Relaxed structures: BaCaSn2O6

In BaCaSn2O6, one O atom in 24 (site 1 of 4) was replaced by N or S. All runs used one cell of 40 atoms, in which the atoms and the lattice relaxed.

BaCaSn2O6 (Pmn21), relaxed in PBEsol:
{"group": "Pmn2_1", "cell": {"a": 8.06, "b": 5.783, "c": 5.708}, "sites": [["Ba", "2a", 0, 0.759, 0.0003], ["Ca", "2a", 0, 0.3008, 0.4792], ["O", "2a", 0, 0.2389, 0.8964], ["O", "2a", 0, 0.7159, 0.5512], ["O", "4b", 0.2006, 0.0411, 0.2918], ["O", "4b", 0.2134, 0.5084, 0.2386], ["Sn", "4b", 0.2488, 0.2444, 0.9973]]}

N substituting for O (site 1 of 4) in BaCaSn2O6 (Pmn21), 1 in 24, spin-polarized, relaxed in PBEsol:
40
Lattice="0 5.7889 5.7254 0 -5.7837 5.7202 8.0782 -0.0026 -5.7228" pbc="T T T"
Sn 6.05 -1.419 -2.843
O 6.459 0.217 -1.648
O 6.382 -2.844 -1.375
O 6.367 2.939 -1.368
O 4.048 1.652 -0.316
Sn 2.019 1.427 0.015
Sn 6.07 1.419 0.017
Ca 4.022 -1.726 0.119
O 2.412 -0.219 1.212
O 5.634 -0.219 1.187
O 2.311 -2.931 1.489
O 5.701 -2.92 1.458
O 2.378 2.866 1.46
O 5.768 2.856 1.492
O 0 -1.616 2.564
Ba 4.037 -4.388 2.852
Sn 2.028 -1.416 2.88
Sn 6.026 -1.409 2.863
Ba 4.041 1.398 2.855
Ca 0 1.645 2.981
O 4.035 -1.388 3.455
O 4.043 4.398 3.458
O 1.619 0.22 4.075
O 6.438 0.239 4.074
O 1.696 -2.841 4.348
O 1.711 2.942 4.355
O 4.03 1.655 5.407
Ba 0 -1.399 5.744
Sn 2.008 1.421 5.74
Sn 6.059 1.429 5.738
Ba 0 4.404 5.736
Ca 4.056 -1.723 5.842
O 0 -4.388 6.307
O 0 1.372 6.324
O 2.444 -0.216 6.909
O 5.667 -0.216 6.935
N 0 -1.727 8.311
Sn 2.052 -1.406 8.586
Ca 0 1.731 8.719
O 1.64 0.242 9.797

N substituting for O (site 1 of 4) in BaCaSn2O6 (Pmn21), 1 in 24, spin-polarized, relaxed in r2SCAN:
40
Lattice="0 5.7836 5.7329 0 -5.7828 5.732 8.1048 -0.0004 -5.7325" pbc="T T T"
Sn 6.075 -1.421 -2.85
O 6.456 0.208 -1.641
O 6.367 -2.852 -1.385
O 6.34 2.938 -1.373
O 4.055 1.624 -0.28
Sn 2.024 1.424 0.014
Sn 6.083 1.42 0.013
Ca 4.033 -1.712 0.107
O 2.39 -0.208 1.229
O 5.674 -0.207 1.204
O 2.288 -2.929 1.488
O 5.762 -2.918 1.459
O 2.343 2.865 1.46
O 5.817 2.854 1.488
O 0 -1.602 2.604
Ba 4.052 -4.376 2.865
Sn 2.03 -1.42 2.883
Sn 6.034 -1.414 2.868
Ba 4.052 1.407 2.866
Sn 2.07 4.369 2.868
Ca 0 1.652 2.986
O 4.041 -1.399 3.422
O 4.064 4.385 3.422
O 1.649 0.209 4.092
O 6.433 0.214 4.098
O 1.737 -2.851 4.347
O 1.764 2.939 4.359
O 4.049 1.625 5.452
Ba 0 -1.403 5.739
Sn 2.022 1.421 5.746
Sn 6.081 1.425 5.747
Ca 4.072 -1.711 5.84
Ba 0 4.38 5.754
O 0 -4.374 6.286
O 0 1.388 6.283
O 2.43 -0.206 6.936
O 5.715 -0.207 6.961
N 0 -1.651 8.347
Ca 0 1.693 8.717
O 1.671 0.214 9.831

S substituting for O (site 1 of 4) in BaCaSn2O6 (Pmn21), 1 in 24, relaxed in PBEsol:
40
Lattice="0 5.7939 5.7754 0 -5.7452 5.7264 8.2761 -0.0244 -5.7509" pbc="T T T"
Sn 6.241 -1.451 -2.885
O 6.619 0.187 -1.656
O 6.588 -2.925 -1.457
O 6.495 2.882 -1.398
O 4.153 1.685 -0.29
Sn 6.184 -4.339 0.02
Sn 2.093 1.431 0.044
Sn 6.195 1.396 0.028
Ca 4.064 -1.701 0.139
O 5.642 -0.199 1.223
O 2.469 -0.199 1.265
O 2.356 -2.926 1.473
O 5.797 -2.897 1.457
O 5.92 2.844 1.497
O 2.479 2.872 1.482
O 0 -1.603 2.543
Ba 4.134 -4.371 2.876
Sn 2.035 -1.427 2.866
Sn 5.956 -1.428 2.913
Ba 4.142 1.399 2.901
Sn 2.32 4.342 2.938
Ca 0 1.658 3.049
O 4.021 -1.434 3.498
O 4.255 4.336 3.523
O 1.658 0.211 4.095
O 6.375 0.179 4.198
O 1.688 -2.9 4.294
O 1.781 2.907 4.352
Ba 0 -1.381 5.525
O 4.123 1.71 5.461
Ba 0 4.4 5.726
Sn 2.081 1.42 5.778
Ca 4.212 -1.677 5.89
O 0 -4.343 6.325
O 0 1.452 6.26
O 2.634 -0.175 6.974
O 5.807 -0.174 7.016
S 0 -1.125 8.302
Ca 0 1.699 8.73
O 1.901 0.203 9.949
